Crystal record: Ta2NbIr3Ga3 (Amm2)

Ta2NbIr3Ga3 was built from TaIrAl (P-62m) by replacing 33.3% of the Ta by Nb in an ordered pattern, then replacing Al by Ga.

Method
r2SCAN: meta-GGA DFT (VASP), gave the structure
PBEsol: plane-wave DFT (GPAW), relaxed for itself
PET-MAD-S 1.6: machine-learned potential, relaxed for itself

Computing times, on virtual CPUs of a shared AMD EPYC server
Method | k-points | One run
r2SCAN (VASP) | 5×5×10 | not given
r2SCAN (GPAW) | 5×5×10 | 3.5 min on 8 CPUs
PBEsol (GPAW) | 5×5×10 | 2 min on 6 CPUs
TM (VASP) | 5×5×10 | not given
PET-MAD-S 1.6 | n/a | under 1 s on 1 CPU
One run is the wall time to compute the 9-atom cell from scratch, at fixed geometry with those k-points, plus any analysis of its bands, orbitals and charges, which differs between methods.

The density of states is a broadened average over interpolated bands, and can be 20% or more from the value at the Fermi level itself.

Structure
The crystal is orthorhombic (Amm2). Its primitive cell in JSON:
{"lattice_angstrom": [[7.4149, 0.0, 0.0], [-3.7074, 6.4265, 0.0], [0.0, 0.0, 2.9224]], "species": ["Ga", "Ga", "Ga", "Nb", "Ta", "Ta", "Ir", "Ir", "Ir"], "fractional": [[0.7043, 0.0, 0.5], [0.2937, 0.2914, 0.5], [0.0023, 0.7086, 0.5], [0.3681, 0.0, 0.0], [0.6326, 0.6327, 0.0], [0.9999, 0.3673, 0.0], [0.9971, 0.0, 0.0], [0.3328, 0.6637, 0.5], [0.6692, 0.3363, 0.5]]}

Properties
Property | r2SCAN | PBEsol | PET-MAD-S 1.6
Formation energy (eV/atom) | −0.628 | −0.573 | −0.598
Volume per atom (Å³) | 15.47 | 15.28 | 15.47
Bulk modulus (GPa) | n/a | n/a | 200
Density of states at E_F (states/eV per atom) | 0.35 | 0.37 | n/a

It has no band gap in r2SCAN, and the states at the Fermi level are mainly Ir d and Ta d.

Stability
At 0 K, PET-MAD-S 1.6 finds no imaginary vibration in a supercell of 36 atoms.